Relaxed structures from a DFT study of Er on Hf's site in HfO2 (Pca21)

They can include metastable forms and reference structures, such as a clean host or a free molecule. Learned potentials proposed many of the starting structures, and made any amorphous part.

A periodic cell (ErHf31O64, charge -1), relaxed in r2SCAN:
96
Lattice="10.4923 0 0 5.2462 -10.0601 0 5.2462 0 -10.1175" pbc="T T T"
Er 10.633 -8.87 -10.096
Hf 15.905 -8.884 -10.111
Hf 10.654 -3.852 -10.116
Hf 15.913 -3.858 -10.102
Hf 8.029 -1.158 -10.115
Hf 13.278 -1.183 -10.1
O 11.903 -5.225 -8.857
O 9.275 -4.842 -8.855
O 11.88 -0.204 -8.855
O 14.525 -9.873 -8.85
O 19.704 -9.936 -8.794
O 17.151 -5.225 -8.843
O 14.535 -4.85 -8.848
O 6.684 -0.233 -8.798
O 16.451 -7.895 -8.299
O 8.595 -7.227 -8.332
O 13.833 -7.215 -8.314
O 5.944 -2.871 -8.291
O 11.194 -2.867 -8.3
O 8.579 -2.188 -8.3
O 13.823 -2.218 -8.303
O 11.237 -7.867 -8.168
Hf 12.936 -8.892 -7.565
Hf 18.19 -8.906 -7.593
Hf 10.313 -6.204 -7.575
Hf 15.567 -6.212 -7.586
Hf 7.692 -3.859 -7.583
Hf 12.939 -3.873 -7.581
Hf 5.07 -1.178 -7.573
Hf 10.309 -1.18 -7.591
O 9.078 -9.868 -6.296
O 14.328 -9.884 -6.318
O 6.451 -5.224 -6.318
O 11.697 -5.227 -6.313
O 9.072 -4.841 -6.317
O 14.324 -4.847 -6.324
O 6.448 -0.197 -6.293
O 11.704 -0.197 -6.334
O 7.172 -7.89 -5.781
O 9.794 -7.196 -5.763
O 15.038 -7.204 -5.78
O 7.165 -2.858 -5.774
O 12.412 -2.864 -5.769
O 4.539 -2.178 -5.767
O 9.79 -2.179 -5.776
O 12.438 -7.912 -5.716
Hf 15.918 -8.89 -5.062
Hf 5.422 -3.859 -5.054
Hf 10.668 -8.883 -5.044
Hf 8.046 -6.211 -5.048
Hf 13.294 -6.208 -5.046
Hf 10.665 -3.856 -5.048
Hf 8.045 -1.177 -5.046
Hf 13.289 -1.176 -5.048
O 9.292 -9.877 -3.783
O 14.538 -9.868 -3.798
O 6.676 -5.207 -3.797
O 11.911 -5.217 -3.788
O 9.291 -4.843 -3.79
O 14.531 -4.838 -3.799
O 6.667 -0.193 -3.777
O 11.903 -0.18 -3.818
O 5.946 -7.881 -3.26
O 8.585 -7.206 -3.259
O 13.814 -7.2 -3.252
O 8.576 -2.182 -3.257
O 11.189 -7.891 -3.232
O 5.944 -2.853 -3.247
O 11.189 -2.853 -3.243
O 3.321 -2.166 -3.238
Hf 7.692 -8.889 -2.521
Hf 12.942 -8.887 -2.521
Hf 5.066 -6.197 -2.522
Hf 10.32 -6.205 -2.522
Hf 7.694 -3.852 -2.524
Hf 12.934 -3.843 -2.52
Hf 5.075 -1.169 -2.513
Hf 10.32 -1.165 -2.511
O 14.263 -9.939 -1.298
O 9.091 -9.85 -1.257
O 6.448 -5.193 -1.272
O 11.703 -5.218 -1.264
O 3.826 -4.772 -1.27
O 9.074 -4.839 -1.266
O 1.274 -0.257 -1.305
O 6.436 -0.182 -1.255
O 7.223 -7.84 -0.784
O 4.505 -7.092 -0.771
O 12.419 -7.894 -0.71
O 9.82 -7.18 -0.708
O 1.921 -2.872 -0.694
O 7.155 -2.854 -0.723
O 4.542 -2.155 -0.707
O 9.791 -2.181 -0.707
Hf 8.044 -6.208 0
Hf 13.297 -6.191 -0.012

A periodic cell (ErHf31O64, charge +1), relaxed in r2SCAN:
96
Lattice="10.4923 0 0 5.2462 -10.0601 0 5.2462 0 -10.1175" pbc="T T T"
Hf 15.892 -8.88 -10.112
Hf 13.338 -6.061 -10.085
Hf 10.652 -3.862 -10.11
Hf 15.893 -3.796 -10.094
Hf 8.042 -1.168 -10.114
Hf 13.24 -1.185 -10.089
Er 10.578 -9.078 -9.958
Hf 18.381 -6.128 -10.029
O 14.535 -9.873 -8.858
O 11.881 -5.23 -8.854
O 9.244 -4.845 -8.852
O 11.86 -0.186 -8.857
O 17.116 -5.193 -8.812
O 14.523 -4.841 -8.841
O 6.7 -0.262 -8.781
O 19.657 -10.005 -8.726
O 8.666 -7.297 -8.477
O 16.479 -7.841 -8.354
O 13.822 -7.216 -8.35
O 5.939 -2.874 -8.264
O 11.185 -2.869 -8.321
O 13.812 -2.252 -8.3
O 8.584 -2.183 -8.307
O 11.23 -7.909 -8.125
Hf 18.18 -8.915 -7.59
Hf 10.315 -6.218 -7.575
Hf 15.54 -6.216 -7.555
Hf 12.912 -3.867 -7.55
Hf 7.703 -3.829 -7.551
Hf 10.305 -1.187 -7.587
Hf 12.941 -8.884 -7.546
Hf 5.057 -1.218 -7.517
O 9.066 -9.872 -6.272
O 14.331 -9.89 -6.32
O 6.443 -5.221 -6.322
O 11.681 -5.242 -6.292
O 9.065 -4.861 -6.316
O 14.304 -4.857 -6.313
O 6.449 -0.2 -6.284
O 11.703 -0.201 -6.341
O 7.156 -7.876 -5.843
O 9.769 -7.211 -5.785
O 15.019 -7.208 -5.785
O 12.389 -2.87 -5.769
O 7.162 -2.846 -5.767
O 4.516 -2.183 -5.752
O 9.779 -2.191 -5.776
O 12.444 -7.918 -5.689
Hf 10.662 -8.886 -5.051
Hf 15.908 -8.895 -5.085
Hf 8.041 -6.229 -5.062
Hf 5.418 -3.85 -5.076
Hf 13.273 -1.195 -5.051
Hf 13.279 -6.21 -5.016
Hf 10.655 -3.858 -5.029
Hf 8.044 -1.161 -5.04
O 9.267 -9.876 -3.777
O 14.537 -9.85 -3.796
O 6.671 -5.188 -3.828
O 11.91 -5.221 -3.756
O 9.274 -4.846 -3.785
O 14.524 -4.79 -3.797
O 6.649 -0.192 -3.777
O 11.889 -0.194 -3.833
O 6.017 -7.862 -3.361
O 8.572 -7.215 -3.259
O 5.953 -2.837 -3.27
O 11.192 -7.871 -3.236
O 13.894 -7.197 -3.203
O 11.202 -2.863 -3.212
O 3.303 -2.169 -3.226
O 8.592 -2.149 -3.245
Hf 5.177 -6.143 -2.66
Hf 7.692 -8.946 -2.609
Hf 12.938 -8.876 -2.543
Hf 10.297 -6.201 -2.528
Hf 12.942 -3.864 -2.493
Hf 7.698 -3.814 -2.54
Hf 5.068 -1.179 -2.523
Hf 10.315 -1.154 -2.513
O 14.241 -9.91 -1.277
O 6.488 -5.098 -1.32
O 9.092 -4.768 -1.255
O 1.289 -0.219 -1.305
O 6.404 -0.156 -1.255
O 9.047 -9.822 -1.245
O 11.643 -5.212 -1.228
O 3.842 -5.074 -1.248
O 5.436 -7.225 -0.862
O 6.892 -7.643 -0.825
O 4.514 -2.212 -0.752
O 12.473 -7.848 -0.735
O 9.673 -7.218 -0.738
O 1.949 -2.91 -0.667
O 7.151 -2.827 -0.727
O 9.815 -2.11 -0.677

A periodic cell (ErHf63O128, charge -1), relaxed in r2SCAN:
192
Lattice="0 10.0601 10.1175 0 10.0601 -10.1175 -10.4923 10.0601 0" pbc="T T T"
O -6.451 15.275 -8.854
O -1.287 10.183 -8.794
O -3.838 14.911 -8.845
O -9.052 19.889 -8.798
O -1.897 12.895 -8.332
O -7.151 17.931 -8.3
Hf -0.175 8.884 -7.575
Hf -2.792 11.217 -7.591
Hf -5.414 13.915 -7.586
Hf -8.042 16.267 -7.581
O -1.414 10.255 -6.296
O -4.042 14.905 -6.321
O -6.66 15.276 -6.324
O -9.29 19.929 -6.295
O -0.709 7.885 -5.764
O -3.323 12.236 -5.775
O -5.946 12.915 -5.782
O -0.704 12.931 -5.751
O -8.573 17.265 -5.772
O -3.332 17.267 -5.776
O -5.954 17.947 -5.769
O -8.548 22.274 -5.71
Hf -5.068 11.236 -5.055
Hf -7.692 13.916 -5.053
Hf -10.316 16.263 -5.053
Hf -5.074 16.268 -5.051
Hf -2.448 8.888 -5.047
Hf -2.451 13.916 -5.048
Hf -7.703 18.95 -5.047
Hf -10.318 21.3 -5.046
O -1.214 5.224 -3.803
O -3.826 9.879 -3.793
O -6.445 10.242 -3.797
O -1.202 10.252 -3.78
O -9.065 14.916 -3.802
O -3.829 14.908 -3.792
O -6.448 15.283 -3.793
O -1.203 15.277 -3.79
O -9.076 19.934 -3.779
O -3.83 19.932 -3.792
O -6.454 20.312 -3.788
O -9.075 24.969 -3.786
O -7.144 12.914 -3.268
O -1.912 17.933 -3.262
O -1.92 7.898 -3.236
O -4.534 12.237 -3.249
O -1.921 12.922 -3.237
O -9.792 17.269 -3.247
O -4.543 17.268 -3.244
O -7.168 17.952 -3.241
O -9.793 22.294 -3.226
O -7.166 22.987 -3.229
Hf -0.184 3.865 -2.526
Hf -2.804 6.216 -2.529
Hf -5.419 8.893 -2.52
Hf -0.169 8.891 -2.517
Hf -8.044 11.236 -2.519
Hf -2.792 11.236 -2.52
Hf -5.417 13.916 -2.523
Hf -0.173 13.92 -2.518
Hf -8.047 16.266 -2.522
Hf -2.795 16.267 -2.525
Hf -5.424 18.948 -2.519
Hf -8.045 21.299 -2.52
O -1.426 5.296 -1.271
O -4.033 9.877 -1.265
O -6.634 10.268 -1.262
O -1.415 10.255 -1.259
O -9.292 14.933 -1.276
O -4.036 14.905 -1.265
O -6.662 15.283 -1.267
O -1.418 15.278 -1.264
O -9.29 19.942 -1.259
O -4.07 19.941 -1.26
O -1.478 20.24 -1.3
O -6.675 20.308 -1.261
O -9.288 24.961 -1.26
O -0.757 2.971 -0.779
O -8.518 12.286 -0.784
O -3.341 7.22 -0.719
O -5.958 7.89 -0.723
O -0.701 7.91 -0.702
O -3.321 12.231 -0.714
O -5.918 12.939 -0.708
O -0.704 12.92 -0.712
O -8.581 17.276 -0.719
O -3.336 17.259 -0.721
O -5.957 17.946 -0.712
O -0.701 17.939 -0.707
O -8.574 22.296 -0.709
O -3.334 22.294 -0.718
O -5.952 22.981 -0.716
O -8.563 27.299 -0.688
Hf -2.445 3.875 -0.012
Hf -5.077 6.215 0.008
Hf -7.709 8.904 0.003
Hf -2.451 8.892 0.008
Hf -5.075 11.239 0.007
Er -10.356 11.252 0.02
Hf -7.693 13.917 0.001
Hf -2.449 13.915 0.006
Hf -10.328 16.268 0.001
Hf -5.077 16.262 0.006
Hf -7.703 18.949 0.006
Hf -2.461 18.937 0.018
Hf -10.322 21.298 0.008
Hf -5.079 21.297 0.007
Hf -7.696 23.979 0.008
Hf -10.319 26.326 0.017
O -1.218 5.225 1.264
O -3.83 9.876 1.266
O -6.448 10.244 1.265
O -1.207 10.251 1.268
O -9.08 14.906 1.261
O -3.833 14.899 1.263
O -6.451 15.287 1.273
O -1.205 15.261 1.264
O -9.081 19.934 1.264
O -3.863 19.92 1.265
O -6.464 20.311 1.267
O -9.072 24.957 1.27
O -4.538 7.208 1.813
O -1.921 7.889 1.814
O -4.538 12.233 1.82
O -7.152 12.913 1.806
O -1.919 12.912 1.814
O -9.789 17.264 1.817
O -4.545 17.261 1.815
O -7.169 17.949 1.815
O -1.913 17.901 1.814
O -9.787 22.293 1.814
O -4.534 22.293 1.813
O -7.16 22.975 1.81
O -9.793 27.308 1.83
O -9.748 12.258 1.955
Hf -0.178 3.862 2.548
Hf -2.797 6.205 2.535
Hf -5.426 8.886 2.535
Hf -0.174 8.886 2.533
Hf -2.798 11.233 2.537
Hf -5.425 13.914 2.533
Hf -0.172 13.914 2.536
Hf -8.046 16.263 2.535
Hf -2.8 16.253 2.539
Hf -5.425 18.946 2.533
Hf -8.043 21.295 2.534
Hf -8.049 11.233 2.552
O -1.423 5.222 3.801
O -4.042 9.872 3.796
O -6.658 10.242 3.804
O -1.418 10.243 3.793
O -9.284 14.905 3.803
O -4.046 14.9 3.798
O -6.667 15.277 3.797
O -1.417 15.275 3.792
O -9.287 19.936 3.784
O -4.038 19.93 3.794
O -6.663 20.309 3.794
O -9.289 24.963 3.795
O -0.704 7.886 4.338
O -3.332 12.231 4.341
O -5.951 12.918 4.345
O -0.709 12.916 4.337
O -8.576 17.266 4.345
O -3.329 17.262 4.349
O -5.954 17.945 4.34
O -8.574 22.299 4.335
Hf -2.447 8.885 5.069
Hf -5.075 11.233 5.065
Hf -7.695 13.918 5.077
Hf -2.454 13.914 5.063
Hf -10.32 16.27 5.072
Hf -5.077 16.265 5.063
Hf -7.698 18.951 5.066
Hf -10.319 21.295 5.064
O -1.202 10.248 6.317
O -3.834 14.906 6.324
O -6.451 15.282 6.328
O -9.08 19.947 6.298
O -1.929 12.914 6.849
O -4.551 12.236 6.87
O -9.786 17.265 6.879
O -4.547 17.273 6.865
O -7.169 17.951 6.874
O -9.789 22.302 6.863
Hf -0.168 8.896 7.607
Hf -2.801 11.232 7.595
Hf -5.418 13.92 7.596
Hf -8.043 16.273 7.607
O -9.21 19.862 8.812
O -4.041 14.912 8.854
O -6.66 15.278 8.855

A periodic cell (ErHf63O128, charge +1), relaxed in r2SCAN:
192
Lattice="0 10.0601 10.1175 0 10.0601 -10.1175 -10.4923 10.0601 0" pbc="T T T"
O -3.858 14.942 -8.809
O -6.449 15.278 -8.844
O -9.042 19.868 -8.779
O -1.322 10.112 -8.72
O -1.816 12.834 -8.461
O -7.14 17.926 -8.324
Hf -2.791 11.211 -7.573
Hf -5.428 13.923 -7.567
Hf -8.034 16.264 -7.587
Hf -0.179 8.829 -7.513
O -1.425 10.254 -6.262
O -4.048 14.921 -6.309
O -6.667 15.274 -6.315
O -9.292 19.936 -6.285
O -3.338 12.254 -5.799
O -5.952 12.915 -5.786
O -0.725 12.924 -5.779
O -8.575 17.284 -5.787
O -3.329 17.277 -5.756
O -5.959 17.951 -5.772
O -0.724 7.886 -5.743
O -8.548 22.284 -5.698
Hf -5.067 11.244 -5.058
Hf -7.691 13.899 -5.069
Hf -10.303 16.28 -5.08
Hf -2.465 8.888 -5.02
Hf -2.461 13.923 -5.042
Hf -5.084 16.278 -5.041
Hf -7.701 18.969 -5.044
Hf -10.327 21.304 -5.038
O -1.199 5.275 -3.801
O -3.844 9.888 -3.788
O -6.47 10.257 -3.806
O -1.21 10.252 -3.763
O -9.057 14.935 -3.829
O -3.842 14.907 -3.787
O -6.46 15.283 -3.786
O -1.214 15.277 -3.79
O -9.079 19.946 -3.776
O -3.822 19.937 -3.79
O -6.445 20.337 -3.788
O -9.076 24.976 -3.787
O -4.544 12.243 -3.255
O -7.157 12.911 -3.267
O -9.769 17.286 -3.269
O -1.928 7.891 -3.221
O -1.929 12.919 -3.244
O -4.545 17.273 -3.235
O -1.909 17.939 -3.25
O -7.151 17.994 -3.239
O -9.794 22.307 -3.228
O -7.153 22.998 -3.219
Hf -0.055 3.927 -2.668
Hf -8.045 11.178 -2.624
Hf -2.78 6.198 -2.492
Hf -5.419 8.893 -2.532
Hf -0.172 8.892 -2.521
Hf -2.8 11.242 -2.507
Hf -5.43 13.919 -2.531
Hf -0.178 13.922 -2.514
Hf -8.024 16.321 -2.53
Hf -2.8 16.261 -2.533
Hf -5.409 18.975 -2.518
Hf -8.046 21.31 -2.521
O -1.394 4.989 -1.256
O -4.054 9.872 -1.257
O -6.678 10.312 -1.264
O -4.046 14.89 -1.256
O -9.239 15.044 -1.324
O -6.622 15.341 -1.261
O -1.423 15.289 -1.26
O -9.298 19.948 -1.259
O -4.05 19.975 -1.257
O -1.473 20.248 -1.271
O -6.665 20.331 -1.263
O -9.293 24.966 -1.261
O -1.43 10.239 -1.247
O -10.292 12.913 -0.861
O -8.845 12.501 -0.832
O -3.31 7.179 -0.687
O -0.731 7.837 -0.745
O -5.949 7.922 -0.731
O -3.375 12.25 -0.72
O -6.08 12.903 -0.733
O -0.728 12.912 -0.723
O -8.567 17.313 -0.706
O -3.329 17.257 -0.729
O -5.936 17.981 -0.7
O -0.689 17.964 -0.685
O -8.571 22.303 -0.707
O -3.188 22.331 -0.732
O -5.912 22.991 -0.708
O -8.571 27.317 -0.696
Hf -5.111 6.251 0.022
Hf -7.702 8.902 0
Hf -2.461 8.893 0.014
Hf -5.093 11.241 0.011
Hf -2.456 13.921 0.01
Hf -7.639 14.071 0.038
Hf -10.31 16.273 0.013
Hf -5.053 16.293 0.001
Hf -2.477 18.916 0.033
Hf -7.69 18.976 0.006
Hf -10.324 21.303 0.007
Hf -5.059 21.305 0.01
Hf -7.691 23.981 0.007
Hf -10.323 26.319 0.019
Hf -2.583 3.944 0.094
Er -10.406 11.055 0.162
O -1.238 5.23 1.265
O -3.836 9.886 1.262
O -1.206 10.245 1.264
O -6.458 10.252 1.268
O -9.09 14.917 1.264
O -3.845 14.899 1.276
O -1.205 15.248 1.263
O -6.463 15.316 1.272
O -9.077 19.939 1.258
O -3.859 19.935 1.273
O -6.44 20.335 1.26
O -9.066 24.956 1.262
O -4.534 7.229 1.82
O -1.916 7.905 1.818
O -4.549 12.239 1.819
O -7.163 12.934 1.779
O -1.919 12.908 1.811
O -9.79 17.267 1.81
O -4.54 17.269 1.812
O -1.913 17.862 1.817
O -7.172 17.973 1.836
O -9.785 22.292 1.809
O -4.479 22.346 1.777
O -7.145 22.976 1.809
O -9.795 27.291 1.844
O -9.743 12.235 1.979
Hf -5.429 8.899 2.544
Hf -0.169 8.896 2.531
Hf -2.798 11.236 2.536
Hf -0.168 13.912 2.533
Hf -5.419 18.951 2.531
Hf -8.036 21.294 2.519
Hf -0.169 3.857 2.552
Hf -2.793 6.251 2.573
Hf -8.04 11.255 2.579
Hf -5.423 13.916 2.552
Hf -2.805 16.236 2.552
Hf -8.049 16.29 2.561
O -1.426 5.215 3.8
O -4.034 9.879 3.798
O -6.653 10.248 3.809
O -1.409 10.25 3.791
O -9.288 14.91 3.801
O -4.044 14.89 3.825
O -6.665 15.282 3.799
O -1.415 15.27 3.799
O -9.273 19.927 3.773
O -4.037 19.941 3.797
O -6.653 20.31 3.788
O -9.282 24.962 3.787
O -0.706 7.883 4.333
O -5.952 12.915 4.34
O -0.7 12.928 4.345
O -8.583 17.264 4.348
O -5.946 17.946 4.348
O -8.566 22.292 4.3
O -3.314 12.237 4.354
O -3.331 17.265 4.353
Hf -7.687 18.937 5.039
Hf -10.316 21.29 5.028
Hf -2.437 8.896 5.074
Hf -5.064 11.239 5.071
Hf -7.693 13.927 5.086
Hf -2.441 13.914 5.084
Hf -10.329 16.265 5.079
Hf -5.064 16.269 5.08
O -1.187 10.252 6.325
O -6.442 15.287 6.334
O -9.078 19.925 6.278
O -3.806 14.909 6.359
O -9.719 22.317 6.758
O -4.507 12.256 6.873
O -1.825 12.917 6.894
O -9.789 17.268 6.881
O -4.521 17.268 6.894
O -7.161 17.956 6.868
Hf -0.173 8.885 7.613
Hf -2.769 11.241 7.579
Hf -5.413 13.926 7.602
Hf -8.049 16.275 7.606
O -9.205 19.92 8.804
O -4.071 14.935 8.892
O -6.67 15.292 8.863

A periodic cell (ErHf31O64, charge +1), relaxed in r2SCAN:
96
Lattice="10.4923 0 0 5.2462 -10.0601 0 5.2462 0 -10.1175" pbc="T T T"
Hf 13.22 -1.223 -10.094
Hf 13.383 -6.04 -9.975
O 12.206 -7.799 -9.692
O 14.507 -9.841 -8.871
O 9.265 -4.801 -8.859
O 11.852 -0.184 -8.88
O 19.651 -9.951 -8.802
O 11.886 -5.171 -8.808
O 17.169 -5.21 -8.842
O 14.549 -4.807 -8.841
O 6.624 -0.247 -8.833
O 11.355 -7.768 -8.453
O 8.668 -7.242 -8.359
O 16.481 -7.869 -8.324
O 5.949 -2.875 -8.298
O 11.2 -2.837 -8.333
O 13.811 -2.206 -8.292
O 8.567 -2.146 -8.307
O 13.894 -7.109 -8.115
Hf 13.016 -8.914 -7.625
Hf 18.186 -8.903 -7.598
Hf 10.275 -6.068 -7.567
Hf 7.684 -3.818 -7.584
Hf 5.083 -1.178 -7.594
Hf 10.319 -1.176 -7.608
Hf 15.626 -6.197 -7.539
Hf 12.94 -3.837 -7.535
O 11.716 -0.188 -6.367
O 9.107 -9.864 -6.327
O 14.349 -9.85 -6.336
O 6.493 -5.21 -6.296
O 11.687 -5.199 -6.3
O 9.085 -4.83 -6.327
O 14.345 -4.828 -6.311
O 6.48 -0.166 -6.349
O 9.796 -7.212 -5.854
O 7.183 -7.909 -5.759
O 12.406 -7.882 -5.826
O 12.401 -2.866 -5.762
O 7.162 -2.846 -5.774
O 4.559 -2.181 -5.782
O 9.798 -2.17 -5.796
O 15.099 -7.174 -5.701
Hf 10.689 -8.881 -5.093
Hf 15.912 -8.901 -5.058
Hf 13.297 -6.214 -5.073
Hf 8.056 -1.175 -5.066
Hf 13.319 -1.199 -5.112
Hf 8.047 -6.223 -5.049
Hf 5.424 -3.867 -5.044
Hf 10.658 -3.846 -5.021
O 11.91 -0.241 -3.885
O 9.296 -9.905 -3.832
O 14.551 -9.893 -3.809
O 6.671 -5.234 -3.793
O 11.914 -5.233 -3.79
O 9.294 -4.896 -3.794
O 14.525 -4.843 -3.796
O 6.666 -0.2 -3.811
O 11.174 -7.894 -3.272
O 8.577 -7.246 -3.257
O 13.824 -7.234 -3.296
O 3.326 -2.172 -3.264
O 8.595 -2.225 -3.287
O 6.004 -7.939 -3.152
O 5.955 -2.883 -3.225
O 11.191 -2.878 -3.228
Hf 7.761 -9.036 -2.71
Hf 12.912 -8.891 -2.553
Hf 5.064 -6.223 -2.543
Hf 10.317 -6.216 -2.515
Hf 7.707 -3.893 -2.537
Hf 12.957 -3.864 -2.543
Hf 5.08 -1.206 -2.526
Hf 10.304 -1.201 -2.528
O 1.282 -0.129 -1.367
O 14.176 -10.003 -1.341
O 9.044 -9.831 -1.286
O 11.715 -5.236 -1.259
O 3.857 -4.786 -1.271
O 9.139 -4.789 -1.262
O 6.391 -0.185 -1.273
O 6.519 -5.311 -1.238
O 12.348 -7.864 -0.754
O 4.466 -7.138 -0.82
O 9.602 -7.244 -0.71
O 7.16 -2.903 -0.741
O 1.919 -2.84 -0.733
O 4.539 -2.146 -0.709
O 9.812 -2.132 -0.681
Er 5.192 -8.997 -0.074
Hf 10.656 -8.887 -0.012
Hf 13.297 -6.192 -0.021
Hf 5.415 -3.854 -0.023
Hf 10.706 -3.83 -0.006
Hf 2.762 -1.144 -0.008

A periodic cell (ErHf31O64, charge +1), relaxed in HSE06:
96
Lattice="10.4923 0 0 5.2462 -10.0601 0 5.2462 0 -10.1175" pbc="T T T"
Hf 15.888 -8.877 -10.113
Hf 13.335 -6.06 -10.086
Hf 10.649 -3.867 -10.112
Hf 15.894 -3.799 -10.093
Hf 13.231 -1.188 -10.087
Er 10.564 -9.074 -9.954
Hf 18.388 -6.13 -10.039
O 14.522 -9.868 -8.858
O 11.872 -5.23 -8.853
O 9.238 -4.85 -8.853
O 11.846 -0.187 -8.858
O 17.113 -5.202 -8.817
O 14.514 -4.841 -8.843
O 6.692 -0.275 -8.773
O 19.637 -10.018 -8.717
O 8.686 -7.308 -8.494
O 16.485 -7.841 -8.356
O 13.826 -7.212 -8.351
O 5.937 -2.884 -8.26
O 11.184 -2.875 -8.319
O 13.811 -2.255 -8.297
O 8.588 -2.18 -8.31
O 11.24 -7.911 -8.117
Hf 18.182 -8.917 -7.592
Hf 10.321 -6.218 -7.575
Hf 15.545 -6.213 -7.558
Hf 12.914 -3.87 -7.551
Hf 7.706 -3.832 -7.556
Hf 10.308 -1.185 -7.589
Hf 12.947 -8.885 -7.546
Hf 5.058 -1.223 -7.514
O 9.074 -9.869 -6.268
O 14.342 -9.887 -6.319
O 6.453 -5.22 -6.322
O 11.691 -5.245 -6.292
O 9.073 -4.859 -6.317
O 14.314 -4.856 -6.313
O 6.454 -0.2 -6.283
O 11.712 -0.202 -6.341
O 7.154 -7.877 -5.848
O 9.766 -7.206 -5.785
O 15.017 -7.203 -5.787
O 12.39 -2.875 -5.763
O 7.16 -2.849 -5.768
O 9.778 -2.186 -5.773
O 12.446 -7.926 -5.682
O 4.513 -2.178 -5.747
Hf 10.657 -8.887 -5.051
Hf 15.903 -8.895 -5.086
Hf 8.037 -6.227 -5.062
Hf 5.416 -3.849 -5.077
Hf 13.276 -6.21 -5.018
Hf 10.651 -3.859 -5.029
Hf 8.038 -1.158 -5.042
Hf 13.267 -1.191 -5.048
O 9.253 -9.869 -3.774
O 14.526 -9.849 -3.795
O 6.659 -5.188 -3.828
O 11.903 -5.223 -3.757
O 9.264 -4.843 -3.785
O 14.515 -4.791 -3.798
O 6.636 -0.192 -3.777
O 11.877 -0.193 -3.829
O 6.016 -7.862 -3.368
O 8.572 -7.21 -3.257
O 5.95 -2.841 -3.267
O 11.193 -7.875 -3.234
O 13.895 -7.191 -3.198
O 11.199 -2.87 -3.207
O 3.301 -2.164 -3.222
O 8.59 -2.144 -3.246
Hf 5.179 -6.138 -2.665
Hf 7.69 -8.944 -2.608
Hf 12.94 -8.88 -2.546
Hf 10.3 -6.199 -2.528
Hf 12.944 -3.866 -2.493
Hf 7.7 -3.814 -2.538
Hf 5.067 -1.174 -2.522
Hf 10.316 -1.155 -2.514
O 14.243 -9.916 -1.279
O 3.851 -5.065 -1.252
O 6.496 -5.094 -1.322
O 9.103 -4.768 -1.252
O 1.298 -0.226 -1.308
O 6.41 -0.155 -1.255
O 9.055 -9.816 -1.244
O 11.657 -5.213 -1.23
O 5.471 -7.208 -0.856
O 6.877 -7.624 -0.838
O 4.514 -2.207 -0.751
O 12.483 -7.857 -0.734
O 9.68 -7.211 -0.741
O 1.95 -2.916 -0.663
O 7.147 -2.831 -0.724
O 9.814 -2.107 -0.673
Hf 2.795 -1.167 0

A periodic cell (ErHf31O64, charge -1), relaxed in HSE06:
96
Lattice="10.4923 0 0 5.2462 -10.0601 0 5.2462 0 -10.1175" pbc="T T T"
Er 10.625 -8.87 -10.1
Hf 15.904 -8.884 -10.112
Hf 15.909 -3.857 -10.103
Hf 8.028 -1.16 -10.116
Hf 13.273 -1.184 -10.1
O 11.896 -5.226 -8.857
O 9.268 -4.841 -8.853
O 11.87 -0.205 -8.854
O 14.519 -9.873 -8.849
O 19.687 -9.943 -8.787
O 17.143 -5.224 -8.843
O 14.528 -4.847 -8.847
O 6.682 -0.241 -8.792
O 16.451 -7.899 -8.297
O 8.595 -7.225 -8.332
O 13.836 -7.211 -8.312
O 5.944 -2.875 -8.289
O 11.195 -2.872 -8.299
O 8.583 -2.185 -8.3
O 13.822 -2.217 -8.301
O 11.239 -7.871 -8.159
Hf 12.94 -8.892 -7.566
Hf 18.191 -8.907 -7.592
Hf 10.317 -6.204 -7.574
Hf 15.571 -6.209 -7.589
Hf 7.695 -3.857 -7.585
Hf 12.94 -3.875 -7.582
Hf 5.072 -1.178 -7.575
Hf 10.314 -1.181 -7.591
O 9.085 -9.867 -6.295
O 14.338 -9.882 -6.317
O 6.459 -5.223 -6.319
O 11.706 -5.228 -6.312
O 9.077 -4.841 -6.317
O 14.331 -4.847 -6.323
O 6.456 -0.199 -6.292
O 11.71 -0.198 -6.332
O 7.17 -7.892 -5.78
O 9.791 -7.191 -5.759
O 15.038 -7.2 -5.781
O 7.165 -2.862 -5.774
O 12.414 -2.869 -5.767
O 4.538 -2.174 -5.766
O 9.789 -2.174 -5.775
O 12.439 -7.919 -5.713
Hf 15.915 -8.891 -5.059
Hf 5.419 -3.859 -5.055
Hf 10.662 -3.856 -5.05
Hf 10.663 -8.884 -5.045
Hf 8.041 -6.211 -5.047
Hf 13.289 -6.209 -5.047
Hf 8.043 -1.176 -5.046
Hf 13.285 -1.175 -5.049
O 9.284 -9.879 -3.784
O 14.53 -9.868 -3.797
O 6.667 -5.205 -3.8
O 11.902 -5.217 -3.789
O 9.283 -4.841 -3.791
O 14.521 -4.836 -3.8
O 6.659 -0.194 -3.779
O 11.897 -0.179 -3.817
O 5.95 -7.883 -3.259
O 8.587 -7.201 -3.259
O 13.814 -7.195 -3.252
O 8.576 -2.18 -3.257
O 11.188 -7.895 -3.231
O 5.946 -2.857 -3.248
O 11.19 -2.858 -3.245
O 3.322 -2.162 -3.238
Hf 7.698 -8.888 -2.522
Hf 12.943 -8.888 -2.522
Hf 5.071 -6.194 -2.526
Hf 10.323 -6.203 -2.522
Hf 7.696 -3.855 -2.523
Hf 12.936 -3.842 -2.521
Hf 5.078 -1.169 -2.514
Hf 10.325 -1.166 -2.513
O 14.264 -9.945 -1.303
O 9.1 -9.85 -1.257
O 6.457 -5.195 -1.272
O 11.71 -5.217 -1.265
O 3.833 -4.769 -1.272
O 9.084 -4.836 -1.266
O 1.29 -0.263 -1.312
O 6.442 -0.183 -1.256
O 7.231 -7.839 -0.785
O 4.495 -7.075 -0.777
O 12.42 -7.899 -0.708
O 9.823 -7.174 -0.705
O 1.92 -2.877 -0.693
O 7.154 -2.859 -0.723
O 9.789 -2.177 -0.708
O 4.544 -2.15 -0.706
Hf 8.046 -6.203 0
Hf 13.291 -6.187 -0.013
Hf 5.406 -3.854 0
